Relaxed structures: GeSnSTe

In GeSnSTe at 4 GPa, every Ge atom was replaced by Mg, Cd or Hg. Each began in the structure of GeSnSTe, and the atoms and the lattice relaxed at 4 GPa within its symmetry.

MgSnSTe (P4/mmm), at 4 GPa, relaxed in r2SCAN (VASP):
{"group": "P4/mmm", "cell": {"a": 4.159, "c": 5.603}, "sites": [["Mg", "1a", 0, 0, 0], ["S", "1c", 0.5, 0.5, 0], ["Sn", "1d", 0.5, 0.5, 0.5], ["Te", "1b", 0, 0, 0.5]]}

MgSnSTe (P4/mmm), at 4 GPa, relaxed in PBE (GPAW):
{"group": "P4/mmm", "cell": {"a": 4.171, "c": 5.624}, "sites": [["Mg", "1a", 0, 0, 0], ["S", "1c", 0.5, 0.5, 0], ["Sn", "1d", 0.5, 0.5, 0.5], ["Te", "1b", 0, 0, 0.5]]}

CdSnSTe (P4/mmm), at 4 GPa, relaxed in r2SCAN (VASP):
{"group": "P4/mmm", "cell": {"a": 4.194, "c": 5.656}, "sites": [["Cd", "1a", 0, 0, 0], ["S", "1c", 0.5, 0.5, 0], ["Sn", "1d", 0.5, 0.5, 0.5], ["Te", "1b", 0, 0, 0.5]]}

CdSnSTe (P4/mmm), at 4 GPa, relaxed in PBE (GPAW):
{"group": "P4/mmm", "cell": {"a": 4.21, "c": 5.669}, "sites": [["Cd", "1a", 0, 0, 0], ["S", "1c", 0.5, 0.5, 0], ["Sn", "1d", 0.5, 0.5, 0.5], ["Te", "1b", 0, 0, 0.5]]}

HgSnSTe (P4/mmm), at 4 GPa, relaxed in r2SCAN (VASP):
{"group": "P4/mmm", "cell": {"a": 4.228, "c": 5.612}, "sites": [["Hg", "1a", 0, 0, 0], ["S", "1c", 0.5, 0.5, 0], ["Sn", "1d", 0.5, 0.5, 0.5], ["Te", "1b", 0, 0, 0.5]]}

HgSnSTe (P4/mmm), at 4 GPa, relaxed in PBE (GPAW):
{"group": "P4/mmm", "cell": {"a": 4.243, "c": 5.657}, "sites": [["Hg", "1a", 0, 0, 0], ["S", "1c", 0.5, 0.5, 0], ["Sn", "1d", 0.5, 0.5, 0.5], ["Te", "1b", 0, 0, 0.5]]}
